Sn2Cr3Se8 (C2/m)

The starting structure is a calculated one from the Alexandria database (agm005638279).

How was it computed?
PBEsol: plane-wave DFT (GPAW), gave the structure
HSE06: hybrid DFT (VASP), at the PBEsol geometry
MACE-MPA-0: machine-learned potential, relaxed for itself
r2SCAN: meta-GGA DFT (VASP), at the PBEsol geometry

Computing times, on virtual CPUs of a shared Intel Xeon server
Method | k-points | One run
PBEsol (GPAW) | 5×5×6 | 6.5 min on 8 CPUs
r2SCAN (VASP) | 5×5×6 | not given
M06-SX (VASP) | 3×3×3 | not given
HSE06 (VASP) | 3×3×3 | not given
MACE-MPA-0 | n/a | under 1 s on 1 CPU
PBEsol+DMFT (w2dynamics) | 6×6×6 | not given
One run is the wall time to compute the 13-atom cell from scratch, at fixed geometry with those k-points, plus any analysis of its bands, orbitals and charges, which differs between methods. DMFT's k-points and times are for primitive cells, which can have fewer atoms, and one run covers its bands and all the iterations of its loop.

The density of states is a broadened average over interpolated bands, and can be 20% or more from the value at the Fermi level itself. The spins were started parallel, and another order may lie lower.

Where are the atoms?
data_Sn2Cr3Se8
_symmetry_space_group_name_H-M 'C2/m'
_symmetry_Int_Tables_number 12
_cell_length_a 13.488
_cell_length_b 7.409
_cell_length_c 6.262
_cell_angle_alpha 90
_cell_angle_beta 108.64
_cell_angle_gamma 90
loop_
_atom_site_label
_atom_site_fract_x
_atom_site_fract_y
_atom_site_fract_z
Cr1 0 0 0
Cr2 0 0.2533 0.5
Se1 0.1041 0 0.7333
Se2 0.3897 0 0.2693
Se3 0.1063 0.2475 0.2402
Sn1 0.2448 0 0.4752

What does the calculation predict?
Property | Method and value
Formation energy (eV/atom) | PBEsol gives −0.413, MACE-MPA-0 gives −0.439
Spin moment per atom (μB) | PBEsol gives 0.61, HSE06 gives 0.67, r2SCAN gives 0.64
Volume per atom (Å³) | PBEsol gives 22.81, MACE-MPA-0 gives 24.24
Bulk modulus (GPa) | MACE-MPA-0 gives 25
Density of states within 0.4 eV of E_F (states/eV per atom) | PBEsol gives 0.43, r2SCAN gives 0.27

It has no band gap in PBEsol, and the states at the Fermi level are mainly Cr d and Se p. Dynamical mean-field theory (PBEsol+DMFT in w2dynamics; U = 4.5 eV and J = 0.7 eV on Cr d; a static U of 3 eV on Se p) describes the paramagnet at 600 K. Such results depend on U and J, and some true Mott insulators stay metals. The paramagnet is a bad metal, in which d electrons of Cr scatter too strongly to form quasiparticles, so it has no mass enhancement. It has unscreened d moments of up to 3.3 μB.

What is known of its stability?
At 0 K, MACE-MPA-0 finds no imaginary vibration in a supercell of 26 atoms.